Relaxed structures: CoCu2Al2

Biaxial strain was applied to CoCu2Al2 in the (0001) plane. Positive strain is tensile. The atoms and the rest of the lattice relaxed, so that the only stress is the imposed one.

CoCu2Al2 (R3m), -1% biaxial strain in the (0001) plane, spin-polarized, relaxed in PBE (VASP):
{"group": "R3m", "cell": {"a": 2.687, "c": 31.145}, "sites": [["Al", "3a", 0, 0, 0.4031], ["Al", "3a", 0, 0, 0.9932], ["Co", "3a", 0, 0, 0.5994], ["Cu", "3a", 0, 0, 0.2016], ["Cu", "3a", 0, 0, 0.8027]]}

CoCu2Al2 (R3m), +1% biaxial strain in the (0001) plane, spin-polarized, relaxed in PBE (VASP):
{"group": "R3m", "cell": {"a": 2.741, "c": 30.739}, "sites": [["Al", "3a", 0, 0, 0.007], ["Al", "3a", 0, 0, 0.5967], ["Co", "3a", 0, 0, 0.4006], ["Cu", "3a", 0, 0, 0.1973], ["Cu", "3a", 0, 0, 0.7984]]}

CoCu2Al2 (R3m), +2% biaxial strain in the (0001) plane, spin-polarized, relaxed in PBE (VASP):
{"group": "R3m", "cell": {"a": 2.768, "c": 30.545}, "sites": [["Al", "3a", 0, 0, 0.4035], ["Al", "3a", 0, 0, 0.9929], ["Co", "3a", 0, 0, 0.5993], ["Cu", "3a", 0, 0, 0.2016], ["Cu", "3a", 0, 0, 0.8028]]}

CoCu2Al2 (R3m), +2% biaxial strain in the (0001) plane, other dimensions held, spin-polarized, relaxed in PBE (VASP):
{"group": "R3m", "cell": {"a": 2.768, "c": 30.936}, "sites": [["Al", "3a", 0, 0, 0.4035], ["Al", "3a", 0, 0, 0.9927], ["Co", "3a", 0, 0, 0.5993], ["Cu", "3a", 0, 0, 0.2016], ["Cu", "3a", 0, 0, 0.8028]]}
